Relaxed structures: In2Al5P3Sb4

In In2Al5P3Sb4, every Sb atom was replaced by As or Bi. Each began in the structure of In2Al5P3Sb4, and the atoms and the lattice relaxed within its symmetry.

In2Al5P3Sb4 (R3m), relaxed in LDA (VASP):
{"group": "R3m", "cell": {"a": 4.196, "c": 72.235}, "sites": [["Al", "3a", 0, 0, 0.1477], ["Al", "3a", 0, 0, 0.4311], ["Al", "3a", 0, 0, 0.7145], ["Al", "3a", 0, 0, 0.8558], ["Al", "3a", 0, 0, 0.9979], ["In", "3a", 0, 0, 0.2878], ["In", "3a", 0, 0, 0.5661], ["P", "3a", 0, 0, 0.1804], ["P", "3a", 0, 0, 0.3227], ["P", "3a", 0, 0, 0.8883], ["Sb", "3a", 0, 0, 0.0346], ["Sb", "3a", 0, 0, 0.4676], ["Sb", "3a", 0, 0, 0.6045], ["Sb", "3a", 0, 0, 0.7511]]}

In2Al5P3Sb4 (R3m), relaxed in r2SCAN50 (our DFT code):
{"group": "R3m", "cell": {"a": 4.189, "c": 72.261}, "sites": [["Al", "3a", 0, 0, 0.0018], ["Al", "3a", 0, 0, 0.1442], ["Al", "3a", 0, 0, 0.2854], ["Al", "3a", 0, 0, 0.569], ["Al", "3a", 0, 0, 0.8526], ["In", "3a", 0, 0, 0.4337], ["In", "3a", 0, 0, 0.7124], ["P", "3a", 0, 0, 0.1117], ["P", "3a", 0, 0, 0.6774], ["P", "3a", 0, 0, 0.8199], ["Sb", "3a", 0, 0, 0.2489], ["Sb", "3a", 0, 0, 0.3953], ["Sb", "3a", 0, 0, 0.5326], ["Sb", "3a", 0, 0, 0.9652]]}

In2Al5P3As4 (R3m), relaxed in r2SCAN+D3(BJ) (our DFT code):
{"group": "R3m", "cell": {"a": 4.019, "c": 69.106}, "sites": [["Al", "3a", 0, 0, 0.0018], ["Al", "3a", 0, 0, 0.1431], ["Al", "3a", 0, 0, 0.4293], ["Al", "3a", 0, 0, 0.7156], ["Al", "3a", 0, 0, 0.8543], ["As", "3a", 0, 0, 0.0372], ["As", "3a", 0, 0, 0.4647], ["As", "3a", 0, 0, 0.6061], ["As", "3a", 0, 0, 0.751], ["In", "3a", 0, 0, 0.2881], ["In", "3a", 0, 0, 0.5684], ["P", "3a", 0, 0, 0.1773], ["P", "3a", 0, 0, 0.3249], ["P", "3a", 0, 0, 0.8883]]}

In2Al5P3As4 (R3m), relaxed in HSE06 (our DFT code):
{"group": "R3m", "cell": {"a": 4.037, "c": 69.417}, "sites": [["Al", "3a", 0, 0, 0.0017], ["Al", "3a", 0, 0, 0.1432], ["Al", "3a", 0, 0, 0.4293], ["Al", "3a", 0, 0, 0.7155], ["Al", "3a", 0, 0, 0.8544], ["As", "3a", 0, 0, 0.0371], ["As", "3a", 0, 0, 0.4648], ["As", "3a", 0, 0, 0.6061], ["As", "3a", 0, 0, 0.751], ["In", "3a", 0, 0, 0.288], ["In", "3a", 0, 0, 0.5684], ["P", "3a", 0, 0, 0.1774], ["P", "3a", 0, 0, 0.3248], ["P", "3a", 0, 0, 0.8884]]}

In2Al5P3As4 (R3m), relaxed in r2SCAN50 (our DFT code):
{"group": "R3m", "cell": {"a": 4.004, "c": 68.855}, "sites": [["Al", "3a", 0, 0, 0.1455], ["Al", "3a", 0, 0, 0.2845], ["Al", "3a", 0, 0, 0.5707], ["Al", "3a", 0, 0, 0.8568], ["Al", "3a", 0, 0, 0.9984], ["As", "3a", 0, 0, 0.2491], ["As", "3a", 0, 0, 0.3938], ["As", "3a", 0, 0, 0.5353], ["As", "3a", 0, 0, 0.9629], ["In", "3a", 0, 0, 0.4314], ["In", "3a", 0, 0, 0.7122], ["P", "3a", 0, 0, 0.1114], ["P", "3a", 0, 0, 0.6754], ["P", "3a", 0, 0, 0.8226]]}

In2Al5P3Bi4 (R3m), relaxed in LDA (VASP):
{"group": "R3m", "cell": {"a": 4.258, "c": 73.598}, "sites": [["Al", "3a", 0, 0, 0.1492], ["Al", "3a", 0, 0, 0.4318], ["Al", "3a", 0, 0, 0.7144], ["Al", "3a", 0, 0, 0.856], ["Al", "3a", 0, 0, 0.9969], ["Bi", "3a", 0, 0, 0.0339], ["Bi", "3a", 0, 0, 0.4685], ["Bi", "3a", 0, 0, 0.6037], ["Bi", "3a", 0, 0, 0.7512], ["In", "3a", 0, 0, 0.288], ["In", "3a", 0, 0, 0.5647], ["P", "3a", 0, 0, 0.1812], ["P", "3a", 0, 0, 0.3224], ["P", "3a", 0, 0, 0.888]]}

In2Al5P3Bi4 (R3m), relaxed in r2SCAN+D3(BJ) (our DFT code):
{"group": "R3m", "cell": {"a": 4.279, "c": 74.044}, "sites": [["Al", "3a", 0, 0, 0.1489], ["Al", "3a", 0, 0, 0.4317], ["Al", "3a", 0, 0, 0.7146], ["Al", "3a", 0, 0, 0.8559], ["Al", "3a", 0, 0, 0.9973], ["Bi", "3a", 0, 0, 0.0342], ["Bi", "3a", 0, 0, 0.4684], ["Bi", "3a", 0, 0, 0.6037], ["Bi", "3a", 0, 0, 0.7513], ["In", "3a", 0, 0, 0.2882], ["In", "3a", 0, 0, 0.5646], ["P", "3a", 0, 0, 0.1809], ["P", "3a", 0, 0, 0.3226], ["P", "3a", 0, 0, 0.8878]]}

In2Al5P3Bi4 (R3m), relaxed in HSE06 (our DFT code):
{"group": "R3m", "cell": {"a": 4.292, "c": 74.319}, "sites": [["Al", "3a", 0, 0, 0.0027], ["Al", "3a", 0, 0, 0.1441], ["Al", "3a", 0, 0, 0.2854], ["Al", "3a", 0, 0, 0.5683], ["Al", "3a", 0, 0, 0.8511], ["Bi", "3a", 0, 0, 0.2487], ["Bi", "3a", 0, 0, 0.3961], ["Bi", "3a", 0, 0, 0.5316], ["Bi", "3a", 0, 0, 0.9658], ["In", "3a", 0, 0, 0.435], ["In", "3a", 0, 0, 0.7121], ["P", "3a", 0, 0, 0.1122], ["P", "3a", 0, 0, 0.6777], ["P", "3a", 0, 0, 0.8192]]}

In2Al5P3Bi4 (R3m), relaxed in r2SCAN50 (our DFT code):
{"group": "R3m", "cell": {"a": 4.246, "c": 73.36}, "sites": [["Al", "3a", 0, 0, 0.1486], ["Al", "3a", 0, 0, 0.4315], ["Al", "3a", 0, 0, 0.7144], ["Al", "3a", 0, 0, 0.8562], ["Al", "3a", 0, 0, 0.9973], ["Bi", "3a", 0, 0, 0.0341], ["Bi", "3a", 0, 0, 0.4682], ["Bi", "3a", 0, 0, 0.6042], ["Bi", "3a", 0, 0, 0.7512], ["In", "3a", 0, 0, 0.2875], ["In", "3a", 0, 0, 0.5657], ["P", "3a", 0, 0, 0.1808], ["P", "3a", 0, 0, 0.3221], ["P", "3a", 0, 0, 0.8882]]}

In2Al5P3Bi4 (R3m), held on the lattice of In2Al5P3Sb4, relaxed in r2SCAN+D3(BJ) (our DFT code):
{"group": "R3m", "cell": {"a": 4.213, "c": 72.584}, "sites": [["Al", "3a", 0, 0, 0.149], ["Al", "3a", 0, 0, 0.4317], ["Al", "3a", 0, 0, 0.7145], ["Al", "3a", 0, 0, 0.8556], ["Al", "3a", 0, 0, 0.9972], ["Bi", "3a", 0, 0, 0.034], ["Bi", "3a", 0, 0, 0.4684], ["Bi", "3a", 0, 0, 0.6036], ["Bi", "3a", 0, 0, 0.7513], ["In", "3a", 0, 0, 0.2883], ["In", "3a", 0, 0, 0.5645], ["P", "3a", 0, 0, 0.1812], ["P", "3a", 0, 0, 0.3228], ["P", "3a", 0, 0, 0.8878]]}

In2Al5P3Bi4 (R3m), held on the lattice of In2Al5P3Sb4, relaxed in HSE06 (our DFT code):
{"group": "R3m", "cell": {"a": 4.227, "c": 72.871}, "sites": [["Al", "3a", 0, 0, 0.0028], ["Al", "3a", 0, 0, 0.1443], ["Al", "3a", 0, 0, 0.2855], ["Al", "3a", 0, 0, 0.5683], ["Al", "3a", 0, 0, 0.8511], ["Bi", "3a", 0, 0, 0.2488], ["Bi", "3a", 0, 0, 0.3962], ["Bi", "3a", 0, 0, 0.5317], ["Bi", "3a", 0, 0, 0.9659], ["In", "3a", 0, 0, 0.435], ["In", "3a", 0, 0, 0.712], ["P", "3a", 0, 0, 0.1122], ["P", "3a", 0, 0, 0.6774], ["P", "3a", 0, 0, 0.8189]]}

In2Al5P3Bi4 (R3m), held on the lattice of In2Al5P3Sb4, relaxed in r2SCAN50 (our DFT code):
{"group": "R3m", "cell": {"a": 4.189, "c": 72.259}, "sites": [["Al", "3a", 0, 0, 0.1487], ["Al", "3a", 0, 0, 0.4315], ["Al", "3a", 0, 0, 0.7144], ["Al", "3a", 0, 0, 0.856], ["Al", "3a", 0, 0, 0.9972], ["Bi", "3a", 0, 0, 0.0341], ["Bi", "3a", 0, 0, 0.4681], ["Bi", "3a", 0, 0, 0.6041], ["Bi", "3a", 0, 0, 0.7511], ["In", "3a", 0, 0, 0.2877], ["In", "3a", 0, 0, 0.5655], ["P", "3a", 0, 0, 0.181], ["P", "3a", 0, 0, 0.3224], ["P", "3a", 0, 0, 0.8882]]}
